Crystal record: ZnRh2 (Fd-3m)

ZnRh2 was modelled from MgRh2 (Fd-3m) by replacing Mg by Zn.

Method
Our DFT code relaxed the cell in r2SCAN, with our DFT code's soft PAW datasets, plane waves to 500 eV, Gaussian smearing of 0.1 eV. A copy was also relaxed with the hybrid HSE06 (our DFT code) and PBEsol (our DFT code).

Computing times, on virtual CPUs of a shared AMD EPYC server
Method | k-points | One run
r2SCAN (our DFT code) | 9×9×9 | 32 s on 1 CPU
r2SCAN (VASP) | 9×9×9 | not given
PBEsol (our DFT code) | 9×9×9 | 20 s on 1 CPU
r2SCAN (our DFT code, second run) | 9×9×9 | 18 s on 1 CPU
OFR2 (VASP) | 9×9×9 | not given
HSE06 (our DFT code) | 7×7×7 | 34 s on 4 CPUs
HSEsol (our DFT code) | 7×7×7 | 36 s on 4 CPUs
PBEsol+DMFT (w2dynamics) | 14×14×14 | not given
One run is the wall time to compute the 6-atom cell from scratch, at fixed geometry with those k-points, plus any analysis of its bands, orbitals and charges, which differs between methods. DMFT's k-points and times are for primitive cells, which can have fewer atoms, and one run covers its bands and all the iterations of its loop.

A machine-learned potential finds that this structure, once disturbed, distorts and gains at least 321 meV per atom. HSE06 tends to make a metal's bands too wide and its moments too large, so a GGA is often nearer to measurement. The density of states is a broadened average over interpolated bands, and can be 20% or more from the value at the Fermi level itself.

Structure
The crystal is cubic (Fd-3m). Its primitive cell in extended XYZ format, in Å:
6
Lattice="0 3.5634 3.5634 3.5634 0 3.5634 3.5634 3.5634 0" pbc="T T T"
Zn 5.345 5.345 5.345
Zn 3.563 3.563 3.563
Rh 0.891 0.891 0.891
Rh 0.891 2.673 2.673
Rh 2.673 2.673 0.891
Rh 2.673 0.891 2.673

Properties
Property | Method and value
Formation energy (eV/atom) | r2SCAN gives 0.161, HSE06 gives 0.053, PBEsol gives 0.219
Volume per atom (Å³) | r2SCAN gives 15.08, HSE06 gives 15.02, PBEsol gives 14.90
Bulk modulus (GPa) | HSE06 gives 186, PBEsol gives 191
Density of states at E_F (states/eV per atom) | r2SCAN gives 1.00, HSE06 gives 0.58, PBEsol gives 1.12
Shear modulus (GPa) | PBEsol gives 48
Debye temperature from elasticity (K) | PBEsol gives 298

It has no band gap in r2SCAN, and the states at the Fermi level are mainly Rh d. It has none in HSE06 or HSEsol either. Dynamical mean-field theory (PBEsol+DMFT in w2dynamics; U = 4.5 eV and J = 0.67 eV on Rh d) describes the paramagnet at 600 K. Such results depend on U and J. The paramagnet is a Fermi liquid. It has a mass enhancement of 1.2 and no large unscreened d moment.

Stability
At 0 K, PBEsol finds it unstable, with imaginary vibration at the zone centre (down to 129i cm⁻¹). In r2SCAN it is unstable against its elements.